LiAg3TiSe2S2 (Cmm2)

LiAg3TiSe2S2 was modelled from LiAg3ZrSe4 (P-43m) by replacing Zr by Ti, then replacing 50% of the Se by S in an ordered pattern.

How was it computed?
We optimised the atoms and lattice with plane-wave r2SCAN in our DFT code, keeping the symmetry. We then ran the hybrid HSE06 (our DFT code) on the result. For comparison we relaxed it with PBEsol (VASP).

Computing times, on virtual CPUs of a shared AMD EPYC server
Method | k-points | One run
r2SCAN (our DFT code) | 5×5×5 | 92 s on 1 CPU
PBEsol (VASP) | 5×5×5 | not given
r2SCAN+D3(BJ)-ATM (our DFT code) | 5×5×5 | 49 s on 1 CPU
DD-RSH-CAM (VASP) | 3×3×3 | not given
HSE06 (our DFT code) | 3×3×3 | 64 s on 1 CPU
One run is the wall time to compute the 9-atom cell from scratch, at fixed geometry with those k-points, plus any analysis of its bands, orbitals and charges, which differs between methods. One run of DD-RSH-CAM (VASP) leaves out the run for its permittivity.

The formation energy's elemental references include the S8 molecule.

Where are the atoms?
The crystal is orthorhombic (Cmm2). Its primitive cell in POSCAR format:
LiAg3TiSe2S2
1.0
6.0251 -0.0186 0
-0.0186 6.0251 0
0 0 6.0303
Li S Se Ti Ag
1 2 2 1 3
Direct
0 0 0.0487
0.2759 0.2759 0.2691
0.7241 0.7241 0.2691
0.2623 0.7377 0.7301
0.7377 0.2623 0.7301
0.5 0.5 0.4952
0 0.5 0.4803
0.5 0 0.4803
0.5 0.5 0.9971

What does the calculation predict?
Property | Method and value
Band gap (eV) | r2SCAN gives 1.55, HSE06 gives 2.24, PBEsol gives 1.34
Formation energy (eV/atom) | r2SCAN gives −0.766, PBEsol gives −0.653
Volume per atom (Å³) | r2SCAN gives 24.32, PBEsol gives 23.13
Mean static permittivity | r2SCAN gives 17.0, PBEsol gives 13.2

In r2SCAN the gap is indirect; the valence edge is mainly Se p, S p and Ag d; the conduction edge is mainly Ti d. The hybrid DD-RSH-CAM in the program VASP disagrees on the band gap, giving 2.87 eV. MS-B86bl in the program VASP has no result, as its relaxation didn't settle in 14 steps.

What is known of its stability?
At 0 K, r2SCAN finds no imaginary vibration at the zone centre, though the machine-learned potential SevenNet-0+D3(BJ) finds it unstable, with imaginary vibration at the zone centre (down to 36i cm⁻¹).